Relaxed structures: InSbGeTe4

In a sheet of InSbGeTe4, one In atom in 4 was replaced by Ni, Zn or Cd. All runs used one cell of 28 atoms, in which the atoms and the in-plane lattice relaxed.

A sheet of InSbGeTe4, relaxed in r2SCAN (VASP):
28
Lattice="8.5313 0 0 -4.2656 7.3883 0 0 0 23.6172" pbc="T T F"
Te 0 0 6.517
Te 4.266 0 6.517
Te -2.133 3.694 6.517
Te 2.133 3.694 6.517
In 0 2.463 7.991
In 4.266 2.463 7.991
In -2.133 6.157 7.991
In 2.133 6.157 7.991
Te 2.133 1.231 10.004
Te 6.398 1.231 10.004
Te 0 4.926 10.004
Te 4.266 4.926 10.004
Ge 0 0 11.707
Ge 4.266 0 11.707
Ge -2.133 3.694 11.707
Ge 2.133 3.694 11.707
Te 0 2.463 13.381
Te 4.266 2.463 13.381
Te -2.133 6.157 13.381
Te 2.133 6.157 13.381
Sb 2.133 1.231 15.4
Sb 6.398 1.231 15.4
Sb 0 4.926 15.4
Sb 4.266 4.926 15.4
Te 0 0 17.1
Te 4.266 0 17.1
Te -2.133 3.694 17.1
Te 2.133 3.694 17.1

Ni substituting for In in a sheet of InSbGeTe4, 1 in 4, spin-polarized, relaxed in r2SCAN (VASP):
28
Lattice="8.4477 0 0 -4.2239 7.3159 0 0 0 23.6172" pbc="T T F"
Te 4.224 0 6.37
Te 0 0.295 6.712
Te -1.856 3.51 6.712
Te 1.856 3.51 6.712
In 4.224 2.413 7.897
In -2.089 6.11 7.897
In 2.089 6.11 7.897
Ni 0 2.439 8.324
Te 1.991 1.289 9.875
Te 6.457 1.289 9.875
Te 0 4.737 9.875
Te 4.224 4.877 10.01
Ge 0 0.01 11.596
Ge -2.103 3.653 11.596
Ge 2.103 3.653 11.596
Ge 4.224 0 11.896
Te 0 2.439 13.381
Te 4.224 2.433 13.351
Te -2.107 6.099 13.351
Te 2.107 6.099 13.351
Sb 2.114 1.218 15.361
Sb 6.334 1.218 15.361
Sb 0 4.879 15.361
Sb 4.224 4.877 15.549
Te 0 0.028 17.128
Te 4.224 0 17.103
Te -2.088 3.644 17.128
Te 2.088 3.644 17.128

Ni substituting for In in a sheet of InSbGeTe4, 1 in 4, spin-polarized, relaxed in PBEsol (VASP):
28
Lattice="8.3199 0 0 -4.1599 7.2052 0 0 0 23.6172" pbc="T T F"
Te 4.16 0 6.343
Te 0 0.384 6.793
Te -1.747 3.411 6.793
Te 1.747 3.411 6.793
In 4.16 2.352 7.948
In -2.037 6.029 7.948
In 2.037 6.029 7.948
Ni 0 2.402 8.428
Te 1.98 1.258 9.902
Te 6.34 1.258 9.902
Te 0 4.688 9.902
Te 4.16 4.803 10
Ge 2.096 3.612 11.619
Ge 6.224 3.612 11.619
Ge 4.16 7.187 11.619
Ge 4.16 0 11.77
Te 0 2.402 13.348
Te 4.16 2.407 13.315
Te -2.084 6.002 13.315
Te 2.084 6.002 13.315
Sb 2.075 1.204 15.331
Sb 6.245 1.204 15.331
Sb 0 4.798 15.331
Sb 4.16 4.803 15.431
Te 0 0.022 17.09
Te 4.16 0 17.084
Te -2.061 3.592 17.09
Te 2.061 3.592 17.09

Zn substituting for In in a sheet of InSbGeTe4, 1 in 4, relaxed in r2SCAN (VASP):
28
Lattice="8.4908 0 0 -4.2454 7.3532 0 0 0 23.6172" pbc="T T F"
Te 4.245 0 6.466
Te 2.178 3.709 6.523
Te 6.313 3.709 6.523
Te 4.245 7.289 6.523
Zn 0 2.451 7.03
In 4.245 2.4 8.016
In -2.079 6.153 8.016
In 2.079 6.153 8.016
Te 2.173 1.196 10.055
Te 6.317 1.196 10.055
Te 4.245 4.902 10.061
Te 0 4.961 10.055
Ge 4.245 0 11.513
Ge 2.156 3.696 11.761
Ge 6.334 3.696 11.761
Ge 4.245 7.314 11.761
Te 4.245 2.473 13.448
Te -2.142 6.117 13.448
Te 2.142 6.117 13.448
Te 0 2.451 13.457
Sb 4.245 4.902 15.346
Sb 2.107 1.235 15.482
Sb 6.384 1.235 15.482
Sb 0 4.884 15.482
Te 0 0.008 17.162
Te 4.245 0 17.186
Te -2.116 3.672 17.162
Te 2.116 3.672 17.162

Zn substituting for In in a sheet of InSbGeTe4, 1 in 4, relaxed in PBEsol (VASP):
28
Lattice="8.3778 0 0 -4.1889 7.2554 0 0 0 23.6172" pbc="T T F"
Te 4.189 0 6.512
Te 2.152 3.661 6.566
Te 6.226 3.661 6.566
Te 4.189 7.189 6.566
Zn 0 2.418 7.167
In 4.189 2.373 8.074
In -2.055 6.069 8.074
In 2.055 6.069 8.074
Te 2.108 1.201 10.067
Te 6.27 1.201 10.067
Te 4.189 4.837 10.08
Te 0 4.853 10.067
Ge 4.189 0 11.568
Ge 2.107 3.635 11.735
Ge 6.271 3.635 11.735
Ge 4.189 7.241 11.735
Te 0 2.418 13.429
Te 4.189 2.417 13.416
Te -2.093 6.047 13.416
Te 2.093 6.047 13.416
Sb 4.189 4.837 15.34
Sb 2.093 1.21 15.41
Sb 6.285 1.21 15.41
Sb 0 4.835 15.41
Te 4.189 0 17.143
Te 2.096 3.628 17.119
Te 6.282 3.628 17.119
Te 4.189 7.254 17.119

Cd substituting for In in a sheet of InSbGeTe4, 1 in 4, spin-polarized, relaxed in r2SCAN (VASP):
28
Lattice="8.521 0 0 -4.2605 7.3794 0 0 0 23.6172" pbc="T T F"
Te 4.26 0 6.482
Te 2.166 3.71 6.518
Te 6.355 3.71 6.518
Te 4.26 7.338 6.518
Cd 0 2.46 7.795
In 4.26 2.455 7.944
In -2.126 6.152 7.944
In 2.126 6.152 7.944
Te 2.166 1.209 10.037
Te 6.355 1.209 10.037
Te 0 4.961 10.037
Te 4.26 4.92 10.072
Ge 4.26 0 11.564
Ge 2.153 3.703 11.716
Ge 6.368 3.703 11.716
Ge 4.261 7.353 11.716
Te 0 2.46 13.433
Te 4.261 2.475 13.42
Te -2.143 6.142 13.42
Te 2.143 6.142 13.42
Sb 4.26 4.92 15.345
Sb 2.119 1.237 15.433
Sb 6.402 1.237 15.433
Sb 0 4.906 15.433
Te 0 0.005 17.122
Te 4.26 0 17.136
Te -2.126 3.687 17.122
Te 2.126 3.687 17.122

Cd substituting for In in a sheet of InSbGeTe4, 1 in 4, spin-polarized, relaxed in PBEsol (VASP):
28
Lattice="8.3978 0 0 -4.1989 7.2727 0 0 0 23.6172" pbc="T T F"
Te 4.199 0 6.52
Te 2.102 3.638 6.547
Te 6.295 3.638 6.547
Te 4.199 7.269 6.547
Cd 0 2.424 7.977
In 4.199 2.432 7.992
In -2.107 6.057 7.992
In 2.107 6.057 7.992
Te 2.113 1.204 10.043
Te 6.285 1.204 10.043
Te 0 4.864 10.043
Te 4.199 4.848 10.064
Ge 4.199 0 11.629
Ge 2.103 3.639 11.692
Ge 6.295 3.639 11.692
Ge 4.199 7.268 11.692
Te 0 2.424 13.396
Te 4.199 2.426 13.388
Te -2.101 6.06 13.388
Te 2.101 6.06 13.388
Sb 4.199 4.848 15.343
Sb 2.099 1.212 15.371
Sb 6.299 1.212 15.371
Sb 0 4.848 15.371
Te 0 0 17.089
Te 4.199 0 17.1
Te -2.099 3.636 17.089
Te 2.099 3.636 17.089
